Computed properties of Ni2OTe (P21/m)

Ni2OTe was modelled from Co2OTe (R-3m; itself made from MnO by substitution) by replacing Co by Ni.

How was it computed?
VASP relaxed the cell in PBE, with PBE PAW potentials (O, Ni, Te), a 520 eV cutoff, Gaussian smearing of 0.1 eV. That geometry also served for PBE+U (GPAW; U = 3.3 eV on Co 3d, U = 6.2 eV on Ni 3d) and LAK (VASP).

Computing times, on virtual CPUs of a shared server
Method | k-points | One run
PBE (VASP) | 11×7×7 | not given
PBE+U (GPAW) | 11×7×7 | 13 min on 8 CPUs
LAK (VASP) | 11×7×7 | not given
One run is the wall time to compute the 8-atom cell from scratch, at fixed geometry with those k-points, plus any analysis of its bands, orbitals and charges, which differs between methods.

An atom moved by 1.3 Å as the cell relaxed, so its bonds may not be those that it was built with. The cell's proportions changed by 46% as it relaxed. The density of states is a broadened average over interpolated bands, and can be 20% or more from the value at the Fermi level itself. Bulk Ni2OTe was computed with one antiparallel order, which can lower its symmetry. At its relaxed geometry under PBE, the parallel order ends within 15 meV per magnetic atom, so the true order is left open.

What does the calculation predict?
Property | Method and value
Formation energy (eV/atom) | PBE gives −0.222
Spin moment per atom (μB) | PBE gives 0.08, PBE+U gives 0.14, LAK gives 0.09
Volume per atom (Å³) | PBE gives 14.36
Density of states at E_F (states/eV per atom) | PBE gives 0.76, PBE+U gives 0.27, LAK gives 0.40

It has no band gap in PBE, and the states at the Fermi level are mainly Ni d. The machine-learned potential SevenNet-0 has no result, as it relaxes the crystal to another structure.

Where are the atoms?
The crystal is monoclinic (P21/m). Its primitive cell in extended XYZ format, in Å:
8
Lattice="-1.5411 -2.6693 0 2.6596 -1.5355 -5.4247 6.3267 -3.6527 -0.7704" pbc="T T T"
O 0.619 -0.357 -0.495
O 4.434 -4.339 -5.315
Ni 2.232 -1.289 -1.294
Ni 5.987 -3.456 -4.318
Ni 5.393 -4.893 -2.262
Ni 2.82 -3.408 -4.516
Te 7.089 -5.872 -4.056
Te 4.29 -2.477 -2.524